Relaxed structures: InGa7Se5S3

One point defect at a time was put into InGa7Se5S3: S vacancy (site 2 of 3); Ga interstitial. The perfect cell has 48 atoms. Its lattice was held, and the atoms relaxed.

InGa7Se5S3 (P3m1), relaxed in r2SCAN+D3(BJ):
{"group": "P3m1", "cell": {"a": 3.725, "c": 31.921}, "sites": [["Ga", "1a", 0, 0, 0.216], ["Ga", "1a", 0, 0, 0.2923], ["Ga", "1a", 0, 0, 0.706], ["Ga", "1b", "1/3", "2/3", 0.0394], ["Ga", "1b", "1/3", "2/3", 0.4612], ["Ga", "1b", "1/3", "2/3", 0.5375], ["Ga", "1b", "1/3", "2/3", 0.9633], ["In", "1a", 0, 0, 0.7878], ["S", "1a", 0, 0, 0.5689], ["S", "1c", "2/3", "1/3", 0.3237], ["S", "1c", "2/3", "1/3", 0.8271], ["Se", "1a", 0, 0, 0.0761], ["Se", "1a", 0, 0, 0.4248], ["Se", "1a", 0, 0, 0.9269], ["Se", "1c", "2/3", "1/3", 0.1796], ["Se", "1c", "2/3", "1/3", 0.6694]]}

InGa7Se5S3 (P3m1), relaxed in rVV10:
{"group": "P3m1", "cell": {"a": 3.811, "c": 31.772}, "sites": [["Ga", "1a", 0, 0, 0.2152], ["Ga", "1a", 0, 0, 0.2933], ["Ga", "1a", 0, 0, 0.7052], ["Ga", "1b", "1/3", "2/3", 0.0403], ["Ga", "1b", "1/3", "2/3", 0.4604], ["Ga", "1b", "1/3", "2/3", 0.5385], ["Ga", "1b", "1/3", "2/3", 0.9623], ["In", "1a", 0, 0, 0.7889], ["S", "1a", 0, 0, 0.5706], ["S", "1c", "2/3", "1/3", 0.3253], ["S", "1c", "2/3", "1/3", 0.8287], ["Se", "1a", 0, 0, 0.0779], ["Se", "1a", 0, 0, 0.4231], ["Se", "1a", 0, 0, 0.925], ["Se", "1c", "2/3", "1/3", 0.1778], ["Se", "1c", "2/3", "1/3", 0.6676]]}

InGa7Se5S3 (P3m1), relaxed in r2SCAN+D3(BJ)-ATM:
{"group": "P3m1", "cell": {"a": 3.728, "c": 32.107}, "sites": [["Ga", "1a", 0, 0, 0.2162], ["Ga", "1a", 0, 0, 0.2921], ["Ga", "1a", 0, 0, 0.7062], ["Ga", "1c", "2/3", "1/3", 0.0392], ["Ga", "1c", "2/3", "1/3", 0.4614], ["Ga", "1c", "2/3", "1/3", 0.5373], ["Ga", "1c", "2/3", "1/3", 0.9635], ["In", "1a", 0, 0, 0.7876], ["S", "1a", 0, 0, 0.5685], ["S", "1b", "1/3", "2/3", 0.3233], ["S", "1b", "1/3", "2/3", 0.8266], ["Se", "1a", 0, 0, 0.0756], ["Se", "1a", 0, 0, 0.4252], ["Se", "1a", 0, 0, 0.9273], ["Se", "1b", "1/3", "2/3", 0.18], ["Se", "1b", "1/3", "2/3", 0.6698]]}

A neutral S vacancy (site 2 of 3) in InGa7Se5S3 (P3m1), 48-atom cell, relaxed in r2SCAN+D3(BJ):
{"group": "P31m", "cell": {"a": 6.451, "c": 31.921}, "sites": [["Ga", "3c", 0, 0.3237, 0.7096], ["Ga", "3c", 0, 0.3333, 0.215], ["Ga", "3c", 0, 0.3333, 0.2913], ["Ga", "3c", 0, 0.6661, 0.0365], ["Ga", "3c", 0, 0.6664, 0.9603], ["Ga", "3c", 0, 0.6668, 0.4623], ["Ga", "3c", 0, 0.6668, 0.5387], ["In", "3c", 0, 0.288, 0.7922], ["S", "1a", 0, 0, 0.3227], ["S", "2b", "1/3", "2/3", 0.3227], ["S", "2b", "1/3", "2/3", 0.8266], ["S", "3c", 0, 0.3337, 0.5701], ["Se", "1a", 0, 0, 0.1784], ["Se", "1a", 0, 0, 0.6694], ["Se", "2b", "1/3", "2/3", 0.1784], ["Se", "2b", "1/3", "2/3", 0.6746], ["Se", "3c", 0, 0.3321, 0.9238], ["Se", "3c", 0, 0.333, 0.0732], ["Se", "3c", 0, 0.3334, 0.4258]]}

A neutral S vacancy (site 2 of 3) in InGa7Se5S3 (P3m1), 48-atom cell, relaxed in rVV10:
{"group": "P31m", "cell": {"a": 6.602, "c": 31.772}, "sites": [["Ga", "3c", 0, 0.3237, 0.2911], ["Ga", "3c", 0, 0.3333, 0.7857], ["Ga", "3c", 0, 0.3333, 0.7075], ["Ga", "3c", 0, 0.6659, 0.9627], ["Ga", "3c", 0, 0.6664, 0.0408], ["Ga", "3c", 0, 0.6668, 0.4604], ["Ga", "3c", 0, 0.6669, 0.5386], ["In", "3c", 0, 0.2881, 0.2064], ["S", "1a", 0, 0, 0.6755], ["S", "2b", "1/3", "2/3", 0.1714], ["S", "2b", "1/3", "2/3", 0.6755], ["S", "3c", 0, 0.3338, 0.4283], ["Se", "1a", 0, 0, 0.3325], ["Se", "1a", 0, 0, 0.8233], ["Se", "2b", "1/3", "2/3", 0.3272], ["Se", "2b", "1/3", "2/3", 0.8233], ["Se", "3c", 0, 0.3317, 0.0783], ["Se", "3c", 0, 0.3329, 0.925], ["Se", "3c", 0, 0.3334, 0.576]]}

A neutral S vacancy (site 2 of 3) in InGa7Se5S3 (P3m1), 48-atom cell, relaxed in r2SCAN+D3(BJ)-ATM:
{"group": "P31m", "cell": {"a": 6.458, "c": 32.107}, "sites": [["Ga", "3c", 0, 0.3332, 0.5385], ["Ga", "3c", 0, 0.3332, 0.4625], ["Ga", "3c", 0, 0.3335, 0.9605], ["Ga", "3c", 0, 0.3338, 0.0363], ["Ga", "3c", 0, 0.6667, 0.2911], ["Ga", "3c", 0, 0.6667, 0.2152], ["Ga", "3c", 0, 0.6763, 0.7098], ["In", "3c", 0, 0.7117, 0.7919], ["S", "1a", 0, 0, 0.3223], ["S", "2b", "1/3", "2/3", 0.3223], ["S", "2b", "1/3", "2/3", 0.8262], ["S", "3c", 0, 0.6664, 0.5697], ["Se", "1a", 0, 0, 0.1788], ["Se", "1a", 0, 0, 0.6698], ["Se", "2b", "1/3", "2/3", 0.1788], ["Se", "2b", "1/3", "2/3", 0.675], ["Se", "3c", 0, 0.6666, 0.4262], ["Se", "3c", 0, 0.667, 0.0727], ["Se", "3c", 0, 0.6678, 0.9242]]}

A neutral Ga interstitial in InGa7Se5S3 (P3m1), 48-atom cell, relaxed in r2SCAN+D3(BJ):
{"group": "P31m", "cell": {"a": 6.451, "c": 31.921}, "sites": [["Ga", "1a", 0, 0, 0.0277], ["Ga", "1a", 0, 0, 0.1298], ["Ga", "1a", 0, 0, 0.4649], ["Ga", "1a", 0, 0, 0.5408], ["Ga", "1a", 0, 0, 0.9519], ["Ga", "2b", "1/3", "2/3", 0.0286], ["Ga", "2b", "1/3", "2/3", 0.4648], ["Ga", "2b", "1/3", "2/3", 0.5408], ["Ga", "2b", "1/3", "2/3", 0.9526], ["Ga", "3c", 0, 0.6667, 0.7026], ["Ga", "3c", 0, 0.6686, 0.3034], ["Ga", "3c", 0, 0.6729, 0.2273], ["In", "3c", 0, 0.6667, 0.7839], ["S", "3c", 0, 0.3334, 0.8233], ["S", "3c", 0, 0.3348, 0.3337], ["S", "3c", 0, 0.6666, 0.5719], ["Se", "3c", 0, 0.3334, 0.6663], ["Se", "3c", 0, 0.3382, 0.1893], ["Se", "3c", 0, 0.6663, 0.9166], ["Se", "3c", 0, 0.6666, 0.0661], ["Se", "3c", 0, 0.6668, 0.4286]]}

A neutral Ga interstitial in InGa7Se5S3 (P3m1), 48-atom cell, relaxed in rVV10:
{"group": "P31m", "cell": {"a": 6.602, "c": 31.772}, "sites": [["Ga", "1a", 0, 0, 0.0503], ["Ga", "1a", 0, 0, 0.458], ["Ga", "1a", 0, 0, 0.5356], ["Ga", "1a", 0, 0, 0.8707], ["Ga", "1a", 0, 0, 0.9728], ["Ga", "2b", "1/3", "2/3", 0.0492], ["Ga", "2b", "1/3", "2/3", 0.4581], ["Ga", "2b", "1/3", "2/3", 0.5357], ["Ga", "2b", "1/3", "2/3", 0.9714], ["Ga", "3c", 0, 0.6667, 0.2986], ["Ga", "3c", 0, 0.668, 0.6945], ["Ga", "3c", 0, 0.6725, 0.7724], ["In", "3c", 0, 0.6667, 0.2155], ["S", "3c", 0, 0.3334, 0.1757], ["S", "3c", 0, 0.3344, 0.6636], ["S", "3c", 0, 0.6666, 0.4264], ["Se", "3c", 0, 0.3334, 0.3356], ["Se", "3c", 0, 0.3394, 0.8112], ["Se", "3c", 0, 0.6654, 0.9331], ["Se", "3c", 0, 0.666, 0.0862], ["Se", "3c", 0, 0.6668, 0.5727]]}

A neutral Ga interstitial in InGa7Se5S3 (P3m1), 48-atom cell, relaxed in r2SCAN+D3(BJ)-ATM:
{"group": "P31m", "cell": {"a": 6.458, "c": 32.107}, "sites": [["Ga", "1a", 0, 0, 0.0274], ["Ga", "1a", 0, 0, 0.1297], ["Ga", "1a", 0, 0, 0.465], ["Ga", "1a", 0, 0, 0.5406], ["Ga", "1a", 0, 0, 0.9521], ["Ga", "2b", "1/3", "2/3", 0.0284], ["Ga", "2b", "1/3", "2/3", 0.465], ["Ga", "2b", "1/3", "2/3", 0.5406], ["Ga", "2b", "1/3", "2/3", 0.9528], ["Ga", "3c", 0, 0.3274, 0.2275], ["Ga", "3c", 0, 0.3314, 0.3032], ["Ga", "3c", 0, 0.3333, 0.7028], ["In", "3c", 0, 0.3333, 0.7838], ["S", "3c", 0, 0.3334, 0.5716], ["S", "3c", 0, 0.6653, 0.3334], ["S", "3c", 0, 0.6666, 0.8229], ["Se", "3c", 0, 0.3332, 0.4289], ["Se", "3c", 0, 0.3332, 0.0656], ["Se", "3c", 0, 0.3337, 0.9169], ["Se", "3c", 0, 0.6622, 0.1898], ["Se", "3c", 0, 0.6666, 0.6667]]}
